Relaxed structures: Ge5Si7

One point defect at a time was put into Ge5Si7: Ge-on-Si antisite (site 1 of 7); Ge-on-Si antisite (site 2 of 7); Ge vacancy (site 1 of 5). The perfect cell has 36 atoms. Its lattice was held, and the atoms relaxed.

Ge5Si7 (P3m1), relaxed in PBEsol (GPAW):
{"group": "P3m1", "cell": {"a": 3.9, "c": 19.311}, "sites": [["Ge", "1b", "1/3", "2/3", 0.6885], ["Ge", "1c", "2/3", "1/3", 0.186], ["Ge", "1c", "2/3", "1/3", 0.3137], ["Ge", "1c", "2/3", "1/3", 0.521], ["Ge", "1c", "2/3", "1/3", 0.9786], ["Si", "1b", "1/3", "2/3", 0.0213], ["Si", "1b", "1/3", "2/3", 0.1436], ["Si", "1b", "1/3", "2/3", 0.356], ["Si", "1b", "1/3", "2/3", 0.4783], ["Si", "1b", "1/3", "2/3", 0.8139], ["Si", "1c", "2/3", "1/3", 0.6461], ["Si", "1c", "2/3", "1/3", 0.8531]]}

A neutral Ge-on-Si antisite (site 1 of 7) in Ge5Si7 (P3m1), 36-atom cell, relaxed in PBEsol (GPAW):
{"group": "P31m", "cell": {"a": 6.754, "c": 19.311}, "sites": [["Ge", "1a", 0, 0, 0.1863], ["Ge", "1a", 0, 0, 0.3137], ["Ge", "2b", "1/3", "2/3", 0.3115], ["Ge", "3c", 0, 0.6657, 0.0209], ["Ge", "3c", 0, 0.666, 0.4794], ["Ge", "3c", 0, 0.6671, 0.6864], ["Ge", "3c", 0, 0.6671, 0.8139], ["Si", "1a", 0, 0, 0.5216], ["Si", "1a", 0, 0, 0.6438], ["Si", "1a", 0, 0, 0.8566], ["Si", "1a", 0, 0, 0.979], ["Si", "2b", "1/3", "2/3", 0.1861], ["Si", "2b", "1/3", "2/3", 0.5222], ["Si", "2b", "1/3", "2/3", 0.6443], ["Si", "2b", "1/3", "2/3", 0.8558], ["Si", "2b", "1/3", "2/3", 0.978], ["Si", "3c", 0, 0.6614, 0.1461], ["Si", "3c", 0, 0.6657, 0.3544]]}

A neutral Ge-on-Si antisite (site 2 of 7) in Ge5Si7 (P3m1), 36-atom cell, relaxed in PBEsol (GPAW):
{"group": "P31m", "cell": {"a": 6.754, "c": 19.311}, "sites": [["Ge", "1a", 0, 0, 0.0192], ["Ge", "1a", 0, 0, 0.1467], ["Ge", "1a", 0, 0, 0.4788], ["Ge", "1a", 0, 0, 0.6866], ["Ge", "1a", 0, 0, 0.8142], ["Ge", "2b", "1/3", "2/3", 0.0214], ["Ge", "2b", "1/3", "2/3", 0.4796], ["Ge", "2b", "1/3", "2/3", 0.686], ["Ge", "2b", "1/3", "2/3", 0.8135], ["Ge", "3c", 0, 0.3343, 0.312], ["Si", "1a", 0, 0, 0.3536], ["Si", "2b", "1/3", "2/3", 0.1469], ["Si", "2b", "1/3", "2/3", 0.3547], ["Si", "3c", 0, 0.3329, 0.5218], ["Si", "3c", 0, 0.3329, 0.644], ["Si", "3c", 0, 0.334, 0.856], ["Si", "3c", 0, 0.3344, 0.9782], ["Si", "3c", 0, 0.3387, 0.1869]]}

A neutral Ge vacancy (site 1 of 5) in Ge5Si7 (P3m1), 36-atom cell, spin-polarized, relaxed in PBEsol (GPAW):
{"group": "P31m", "cell": {"a": 6.754, "c": 19.311}, "sites": [["Ge", "1a", 0, 0, 0.4794], ["Ge", "1a", 0, 0, 0.6849], ["Ge", "1a", 0, 0, 0.8121], ["Ge", "2b", "1/3", "2/3", 0.0164], ["Ge", "2b", "1/3", "2/3", 0.4764], ["Ge", "2b", "1/3", "2/3", 0.6921], ["Ge", "2b", "1/3", "2/3", 0.8229], ["Ge", "3c", 0, 0.3296, 0.3068], ["Si", "1a", 0, 0, 0.1325], ["Si", "1a", 0, 0, 0.353], ["Si", "2b", "1/3", "2/3", 0.1425], ["Si", "2b", "1/3", "2/3", 0.3496], ["Si", "3c", 0, 0.2697, 0.9877], ["Si", "3c", 0, 0.3224, 0.8642], ["Si", "3c", 0, 0.3285, 0.1795], ["Si", "3c", 0, 0.336, 0.5218], ["Si", "3c", 0, 0.3375, 0.6456]]}
